Crystal record: TiVB2 (P21/m)

This crystal was derived from MnB (Pnma) by replacing Mn by V, then making a 4 + 4 superlattice of V and Ti (001) planes.

We optimised the atoms and lattice with plane-wave r2SCAN in VASP, keeping the symmetry. For comparison we relaxed it with the machine-learned potential PET-MAD-S 1.6.

Computing times, on virtual CPUs of a shared Intel Xeon server
Method | k-points | One run
r2SCAN (VASP) | 11×6×4 | not given
r2SCAN (GPAW) | 11×6×4 | 7.6 min on 8 CPUs
SCAN+rVV10 (VASP) | 11×6×4 | not given
PET-MAD-S 1.6 | n/a | under 1 s on 1 CPU
One run is the wall time to compute the 16-atom cell from scratch, at fixed geometry with those k-points, plus any analysis of its bands, orbitals and charges, which differs between methods.

The density of states is a broadened average over interpolated bands, and can be 20% or more from the value at the Fermi level itself.

Monoclinic, P21/m (No. 11), with a = 5.875 Å, b = 3.002 Å, c = 8.891 Å, β = 90.1°
B 2e (0.030, 3/4, 0.449), 2e (0.969, 1/4, 0.051), 2e (0.472, 1/4, 0.708), 2e (0.466, 1/4, 0.189)
Ti 2e (0.828, 1/4, 0.305), 2e (0.324, 1/4, 0.435)
V 2e (0.180, 3/4, 0.183), 2e (0.674, 3/4, 0.058)

Property | r2SCAN | PET-MAD-S 1.6
Formation energy (eV/atom) | −0.879 | −0.902
Volume per atom (Å³) | 9.80 | 9.81
Bulk modulus (GPa) | n/a | 196
Density of states within 0.4 eV of E_F (states/eV per atom) | 0.43 | n/a

It has no band gap in r2SCAN, and the states at the Fermi level are mainly V d and Ti d.

At 0 K, PET-MAD-S 1.6 finds no imaginary vibration in a supercell of 32 atoms.